Relaxed structures: InGaAl2O6

Biaxial strain was applied to InGaAl2O6 in the (010) plane. Positive strain is tensile. Indices refer to the conventional cell of the ordered crystal (Cm). The atoms and the rest of the lattice relaxed, so that the only stress is the imposed one.

InGaAl2O6 (Cm), +3% biaxial strain in the (010) plane, relaxed in PBEsol (VASP):
{"group": "Cm", "cell": {"a": 12.69, "b": 3.021, "c": 6.068, "beta": 103.35}, "sites": [["Al", "2a", 0.1505, 0.5, 0.3113], ["Al", "2a", 0.4125, 0.5, 0.208], ["Ga", "2a", 0.1023, 0, 0.8056], ["In", "2a", 0.3456, 0, 0.6766], ["O", "2a", 0.018, 0.5, 0.7491], ["O", "2a", 0.1525, 0, 0.1213], ["O", "2a", 0.1669, 0, 0.5466], ["O", "2a", 0.3211, 0.5, 0.403], ["O", "2a", 0.3384, 0.5, 0.9193], ["O", "2a", 0.4923, 0, 0.2592]]}

InGaAl2O6 (Cm), +4.5% biaxial strain in the (010) plane, relaxed in PBEsol (VASP):
{"group": "Cm", "cell": {"a": 12.875, "b": 3.001, "c": 6.156, "beta": 103.35}, "sites": [["Al", "2a", 0.1487, 0.5, 0.3116], ["Al", "2a", 0.4121, 0.5, 0.2074], ["Ga", "2a", 0.102, 0, 0.8063], ["In", "2a", 0.3457, 0, 0.675], ["O", "2a", 0.018, 0.5, 0.7487], ["O", "2a", 0.1511, 0, 0.1215], ["O", "2a", 0.1673, 0, 0.5474], ["O", "2a", 0.3223, 0.5, 0.403], ["O", "2a", 0.3407, 0.5, 0.9193], ["O", "2a", 0.492, 0, 0.2598]]}

InGaAl2O6 (Cm), +4.5% biaxial strain in the (010) plane, other dimensions held, relaxed in PBEsol (VASP):
{"group": "Cm", "cell": {"a": 12.875, "b": 3.071, "c": 6.156, "beta": 103.35}, "sites": [["Al", "2a", 0.1484, 0.5, 0.3108], ["Al", "2a", 0.413, 0.5, 0.2075], ["Ga", "2a", 0.1002, 0, 0.8057], ["In", "2a", 0.3455, 0, 0.6748], ["O", "2a", 0.0189, 0.5, 0.7494], ["O", "2a", 0.1496, 0, 0.1223], ["O", "2a", 0.1672, 0, 0.5486], ["O", "2a", 0.3222, 0.5, 0.4033], ["O", "2a", 0.3438, 0.5, 0.9175], ["O", "2a", 0.4913, 0, 0.2601]]}
